Relaxed structures: Ge3N4

In Ge3N4, every Ge atom was replaced by Si or Sn. Each began in the structure of Ge3N4, and the atoms and the lattice relaxed within its symmetry.

Si3N4 (P31c), held on the lattice of Ge3N4, relaxed in r2SCAN (VASP):
{"group": "P31c", "cell": {"a": 8.223, "c": 5.946}, "sites": [["N", "2a", 0, 0, 0.4838], ["N", "2b", "1/3", "2/3", 0.8048], ["N", "6c", 0.0138, 0.6939, 0.7415], ["N", "6c", 0.0452, 0.3922, 0.4957], ["Si", "6c", 0.084, 0.5156, 0.7661], ["Si", "6c", 0.0875, 0.8348, 0.4838]]}

Si3N4 (P31c), held on the lattice of Ge3N4, relaxed in PBE (VASP):
{"group": "P31c", "cell": {"a": 8.298, "c": 6.0}, "sites": [["N", "2a", 0, 0, 0.484], ["N", "2b", "1/3", "2/3", 0.8041], ["N", "6c", 0.0151, 0.6945, 0.7422], ["N", "6c", 0.0453, 0.3922, 0.4954], ["Si", "6c", 0.0845, 0.5154, 0.7656], ["Si", "6c", 0.0875, 0.8347, 0.4842]]}
